Relaxed structures: Ga5AlP5As

One point defect at a time was put into Ga5AlP5As: Ga vacancy (site 1 of 5); As-on-Ga antisite (site 3 of 5). The perfect cell has 48 atoms. Its lattice was held, and the atoms relaxed.

Ga5AlP5As (P3m1), relaxed in LDA (GPAW):
{"group": "P3m1", "cell": {"a": 3.854, "c": 19.052}, "sites": [["Al", "1b", "1/3", "2/3", 0.0011], ["As", "1b", "1/3", "2/3", 0.5425], ["Ga", "1b", "1/3", "2/3", 0.3311], ["Ga", "1b", "1/3", "2/3", 0.6704], ["Ga", "1c", "2/3", "1/3", 0.1657], ["Ga", "1c", "2/3", "1/3", 0.4962], ["Ga", "1c", "2/3", "1/3", 0.8354], ["P", "1b", "1/3", "2/3", 0.2071], ["P", "1b", "1/3", "2/3", 0.8772], ["P", "1c", "2/3", "1/3", 0.0416], ["P", "1c", "2/3", "1/3", 0.3724], ["P", "1c", "2/3", "1/3", 0.7114]]}

A neutral Ga vacancy (site 1 of 5) in Ga5AlP5As (P3m1), 48-atom cell, spin-polarized, relaxed in r2SCAN (our DFT code):
{"group": "P3m1", "cell": {"a": 7.742, "c": 19.148}, "sites": [["Al", "1b", "1/3", "2/3", 0.9992], ["Al", "3d", 0.334, 0.167, 0.0012], ["As", "1b", "1/3", "2/3", 0.4571], ["As", "3d", 0.3327, 0.1663, 0.4566], ["Ga", "1a", 0, 0, 0.5044], ["Ga", "1a", 0, 0, 0.8352], ["Ga", "1b", "1/3", "2/3", 0.3286], ["Ga", "1b", "1/3", "2/3", 0.6688], ["Ga", "3d", 0.0002, 0.5001, 0.8346], ["Ga", "3d", 0.3334, 0.1667, 0.6693], ["Ga", "3d", 0.3339, 0.167, 0.3271], ["Ga", "3d", 0.5001, 0.0001, 0.504], ["Ga", "3d", 0.5011, 0.0022, 0.1635], ["P", "1a", 0, 0, 0.2895], ["P", "1a", 0, 0, 0.6276], ["P", "1a", 0, 0, 0.9586], ["P", "1b", "1/3", "2/3", 0.1234], ["P", "1b", "1/3", "2/3", 0.7926], ["P", "3d", 0.0006, 0.5003, 0.2879], ["P", "3d", 0.3283, 0.1642, 0.1247], ["P", "3d", 0.3332, 0.1666, 0.7929], ["P", "3d", 0.5001, 0.0001, 0.9582], ["P", "3d", 0.5001, 0.0002, 0.6274]]}

A neutral Ga vacancy (site 1 of 5) in Ga5AlP5As (P3m1), 48-atom cell, spin-polarized, relaxed in PBEsol (our DFT code) (doubtful):
{"group": "P3m1", "cell": {"a": 7.726, "c": 19.098}, "sites": [["Al", "1c", "2/3", "1/3", 0.0001], ["Al", "3d", 0.1666, 0.3333, 0.0024], ["As", "1c", "2/3", "1/3", 0.4561], ["As", "3d", 0.1675, 0.335, 0.4556], ["Ga", "1b", "1/3", "2/3", 0.5052], ["Ga", "1b", "1/3", "2/3", 0.8356], ["Ga", "1c", "2/3", "1/3", 0.3266], ["Ga", "1c", "2/3", "1/3", 0.6692], ["Ga", "3d", 0.1665, 0.3329, 0.6698], ["Ga", "3d", 0.1713, 0.3427, 0.3253], ["Ga", "3d", 0.3297, 0.1648, 0.1636], ["Ga", "3d", 0.3327, 0.1664, 0.5039], ["Ga", "3d", 0.3335, 0.1667, 0.8353], ["P", "1b", "1/3", "2/3", 0.2776], ["P", "1b", "1/3", "2/3", 0.6284], ["P", "1b", "1/3", "2/3", 0.9589], ["P", "1c", "2/3", "1/3", 0.1243], ["P", "1c", "2/3", "1/3", 0.7932], ["P", "3d", 0.1666, 0.3332, 0.7935], ["P", "3d", 0.173, 0.346, 0.1263], ["P", "3d", 0.3321, 0.1661, 0.2882], ["P", "3d", 0.3328, 0.1664, 0.959], ["P", "3d", 0.333, 0.1665, 0.6276]]}

A neutral Ga vacancy (site 1 of 5) in Ga5AlP5As (P3m1), 48-atom cell, spin-polarized, relaxed in LDA (GPAW) (doubtful):
{"group": "P3m1", "cell": {"a": 7.708, "c": 19.052}, "sites": [["Al", "1b", "1/3", "2/3", 0.0002], ["Al", "3d", 0.3328, 0.1664, 0.0028], ["As", "1b", "1/3", "2/3", 0.4559], ["As", "3d", 0.3314, 0.1657, 0.4552], ["Ga", "1a", 0, 0, 0.5048], ["Ga", "1a", 0, 0, 0.8359], ["Ga", "1b", "1/3", "2/3", 0.3267], ["Ga", "1b", "1/3", "2/3", 0.6692], ["Ga", "3d", 0.0001, 0.5, 0.836], ["Ga", "3d", 0.3229, 0.1614, 0.3252], ["Ga", "3d", 0.3339, 0.1669, 0.6698], ["Ga", "3d", 0.5004, 0.0007, 0.5033], ["Ga", "3d", 0.502, 0.004, 0.1634], ["P", "1a", 0, 0, 0.2755], ["P", "1a", 0, 0, 0.6283], ["P", "1a", 0, 0, 0.9595], ["P", "1b", "1/3", "2/3", 0.124], ["P", "1b", "1/3", "2/3", 0.7936], ["P", "3d", 0.3173, 0.1586, 0.1264], ["P", "3d", 0.3336, 0.1668, 0.7938], ["P", "3d", 0.5001, 0.0003, 0.6273], ["P", "3d", 0.5004, 0.0008, 0.9601], ["P", "3d", 0.5007, 0.0014, 0.2881]]}

A neutral As-on-Ga antisite (site 3 of 5) in Ga5AlP5As (P3m1), 48-atom cell, relaxed in r2SCAN (our DFT code):
{"group": "P3m1", "cell": {"a": 7.742, "c": 19.148}, "sites": [["Al", "1a", 0, 0, 0.9992], ["Al", "3d", 0.5002, 0.0005, 0.9979], ["As", "1a", 0, 0, 0.3286], ["As", "1a", 0, 0, 0.4658], ["As", "3d", 0.0004, 0.5002, 0.458], ["Ga", "1a", 0, 0, 0.6686], ["Ga", "1c", "2/3", "1/3", 0.1642], ["Ga", "1c", "2/3", "1/3", 0.5044], ["Ga", "1c", "2/3", "1/3", 0.8339], ["Ga", "3d", 0.1664, 0.3327, 0.834], ["Ga", "3d", 0.1682, 0.3365, 0.1626], ["Ga", "3d", 0.1683, 0.3365, 0.5061], ["Ga", "3d", 0.5002, 0.0005, 0.67], ["Ga", "3d", 0.5004, 0.0009, 0.3299], ["P", "1a", 0, 0, 0.1236], ["P", "1a", 0, 0, 0.7925], ["P", "1c", "2/3", "1/3", 0.2883], ["P", "1c", "2/3", "1/3", 0.6281], ["P", "1c", "2/3", "1/3", 0.9573], ["P", "3d", 0.1664, 0.3328, 0.9577], ["P", "3d", 0.1675, 0.3351, 0.6292], ["P", "3d", 0.174, 0.3479, 0.2854], ["P", "3d", 0.5001, 0.0002, 0.7933], ["P", "3d", 0.5007, 0.0015, 0.1218]]}

A neutral As-on-Ga antisite (site 3 of 5) in Ga5AlP5As (P3m1), 48-atom cell, relaxed in PBEsol (our DFT code):
{"group": "P3m1", "cell": {"a": 7.726, "c": 19.098}, "sites": [["Al", "1a", 0, 0, 0.9994], ["Al", "3d", 0.5002, 0.0005, 0.9979], ["As", "1a", 0, 0, 0.3281], ["As", "1a", 0, 0, 0.4646], ["As", "3d", 0.0002, 0.5001, 0.4579], ["Ga", "1a", 0, 0, 0.6686], ["Ga", "1c", "2/3", "1/3", 0.1642], ["Ga", "1c", "2/3", "1/3", 0.5047], ["Ga", "1c", "2/3", "1/3", 0.8338], ["Ga", "3d", 0.1663, 0.3326, 0.8339], ["Ga", "3d", 0.1682, 0.3365, 0.5061], ["Ga", "3d", 0.1683, 0.3366, 0.1627], ["Ga", "3d", 0.5002, 0.0005, 0.67], ["Ga", "3d", 0.5006, 0.0012, 0.3299], ["P", "1a", 0, 0, 0.124], ["P", "1a", 0, 0, 0.7924], ["P", "1c", "2/3", "1/3", 0.2883], ["P", "1c", "2/3", "1/3", 0.6283], ["P", "1c", "2/3", "1/3", 0.9572], ["P", "3d", 0.1664, 0.3327, 0.9576], ["P", "3d", 0.1674, 0.3349, 0.6293], ["P", "3d", 0.1739, 0.3478, 0.2856], ["P", "3d", 0.5, 0.0001, 0.7933], ["P", "3d", 0.5008, 0.0015, 0.122]]}

A neutral As-on-Ga antisite (site 3 of 5) in Ga5AlP5As (P3m1), 48-atom cell, relaxed in LDA (GPAW):
{"group": "P3m1", "cell": {"a": 7.708, "c": 19.052}, "sites": [["Al", "1a", 0, 0, 0.9994], ["Al", "3d", 0.5002, 0.0004, 0.998], ["As", "1a", 0, 0, 0.3274], ["As", "1a", 0, 0, 0.4632], ["As", "3d", 0.0001, 0.5001, 0.4579], ["Ga", "1a", 0, 0, 0.6687], ["Ga", "1c", "2/3", "1/3", 0.1639], ["Ga", "1c", "2/3", "1/3", 0.5044], ["Ga", "1c", "2/3", "1/3", 0.8343], ["Ga", "3d", 0.1664, 0.3327, 0.8344], ["Ga", "3d", 0.168, 0.3361, 0.5055], ["Ga", "3d", 0.1682, 0.3364, 0.1625], ["Ga", "3d", 0.5002, 0.0004, 0.67], ["Ga", "3d", 0.5007, 0.0015, 0.3302], ["P", "1a", 0, 0, 0.1235], ["P", "1a", 0, 0, 0.7927], ["P", "1c", "2/3", "1/3", 0.2882], ["P", "1c", "2/3", "1/3", 0.6282], ["P", "1c", "2/3", "1/3", 0.958], ["P", "3d", 0.1664, 0.3327, 0.9584], ["P", "3d", 0.1673, 0.3346, 0.629], ["P", "3d", 0.1734, 0.3469, 0.2858], ["P", "3d", 0.5, 0, 0.7935], ["P", "3d", 0.5007, 0.0015, 0.1215]]}
